Relaxed structures: Pb4S3Se

Films of Pb4S3Se with (11-20) faces were cut to different thicknesses. Each has the bulk's composition, and bare surfaces. Indices refer to the conventional cell of the ordered crystal (R-3m). On the cubic axes of the simpler crystal in which S and Se aren't told apart, (11-20) is of the type {110}. The in-plane lattice was held at the bulk's, and all atoms relaxed.

The (11-20) surface of Pb4S3Se (R-3m), 4.3 Å film, relaxed in PBE:
16
Lattice="14.2105 -0.0007 0 -1.2917 7.3086 0 0 0 15.1424" pbc="T T F"
Pb 12.238 0.807 6.6
Pb 8.382 2.702 6.554
Se -0.646 3.654 6.643
Pb 4.537 4.606 6.554
Pb 0.681 6.5 6.6
S 7.105 0 6.888
S 3.264 1.886 6.881
S 9.655 5.422 6.881
S 10.301 1.767 8.261
S 6.459 3.654 8.254
S 2.618 5.541 8.261
Se 0 0 8.5
Pb 1.327 2.846 8.543
Pb 11.592 4.462 8.543
Pb 5.183 0.951 8.588
Pb 7.736 6.357 8.588

The (11-20) surface of Pb4S3Se (R-3m), 6.4 Å film, relaxed in PBE:
24
Lattice="14.2105 -0.0007 0 -1.2917 7.3086 0 0 0 17.2848" pbc="T T F"
Se -0.646 3.654 6.515
S 7.105 0 6.6
Pb 12.159 0.793 6.567
S 3.146 1.65 6.611
S 9.773 5.658 6.611
Pb 0.76 6.515 6.567
Pb 8.249 2.431 6.677
Pb 4.67 4.877 6.677
Se 0 0 8.642
Pb 4.924 1.038 8.642
S 10.152 1.799 8.642
Pb 1.226 2.821 8.642
S 6.459 3.654 8.642
Pb 11.693 4.486 8.642
S 2.766 5.509 8.642
Pb 7.994 6.27 8.642
Pb 8.249 2.431 10.608
Pb 4.67 4.877 10.608
S 7.105 0 10.684
Pb 12.159 0.793 10.718
S 3.146 1.65 10.673
S 9.773 5.658 10.673
Pb 0.76 6.515 10.718
Se -0.646 3.654 10.77

The (11-20) surface of Pb4S3Se (R-3m), 8.6 Å film, relaxed in PBE:
32
Lattice="14.2105 -0.0007 0 -1.2917 7.3086 0 0 0 19.4272" pbc="T T F"
Se -0.646 3.654 6.435
Pb 12.183 0.822 6.47
Pb 8.37 2.705 6.492
Pb 4.549 4.603 6.492
Pb 0.736 6.486 6.47
S 7.105 0 6.707
S 3.286 1.861 6.666
S 9.633 5.447 6.666
S 10.301 1.786 8.229
S 6.459 3.654 8.239
S 2.617 5.522 8.229
Se 0 0 8.341
Pb 1.318 2.815 8.367
Pb 11.601 4.493 8.367
Pb 5.176 0.937 8.455
Pb 7.743 6.371 8.455
Pb 8.389 2.717 10.973
Pb 4.53 4.591 10.973
Pb 12.247 0.839 11.06
Se -0.646 3.654 11.086
Pb 0.672 6.469 11.06
S 7.105 0 11.188
S 3.263 1.868 11.198
S 9.656 5.44 11.198
S 6.459 3.654 12.721
S 10.278 1.793 12.761
S 2.64 5.515 12.761
Pb 5.195 0.948 12.935
Pb 7.724 6.359 12.935
Se 0 0 12.992
Pb 1.381 2.832 12.957
Pb 11.537 4.476 12.957

The (11-20) surface of Pb4S3Se (R-3m), 10.7 Å film, relaxed in PBE:
40
Lattice="14.2105 -0.0007 0 -1.2917 7.3086 0 0 0 21.5697" pbc="T T F"
Se -0.646 3.654 6.431
S 7.105 0 6.649
Pb 12.095 0.756 6.586
S 3.225 1.757 6.626
S 9.694 5.551 6.626
Pb 0.824 6.551 6.586
Pb 8.267 2.532 6.675
Pb 4.652 4.776 6.675
Pb 1.28 2.821 8.432
Pb 11.639 4.487 8.432
Se 0 0 8.535
S 10.22 1.791 8.533
S 6.459 3.654 8.529
S 2.698 5.517 8.533
Pb 5.087 0.99 8.61
Pb 7.832 6.318 8.61
S 7.105 0 10.785
Pb 12.247 0.832 10.785
S 3.233 1.798 10.785
Pb 8.408 2.627 10.785
Se -0.646 3.654 10.785
Pb 4.51 4.681 10.785
S 9.686 5.51 10.785
Pb 0.672 6.476 10.785
Se 0 0 13.034
Pb 5.087 0.99 12.96
S 10.22 1.791 13.037
S 6.459 3.654 13.04
S 2.698 5.517 13.037
Pb 7.832 6.318 12.96
Pb 1.28 2.821 13.138
Pb 11.639 4.487 13.138
S 7.105 0 14.92
S 3.225 1.757 14.944
Pb 8.267 2.532 14.895
Pb 4.652 4.776 14.895
S 9.694 5.551 14.944
Pb 12.095 0.756 14.983
Pb 0.824 6.551 14.983
Se -0.646 3.654 15.138
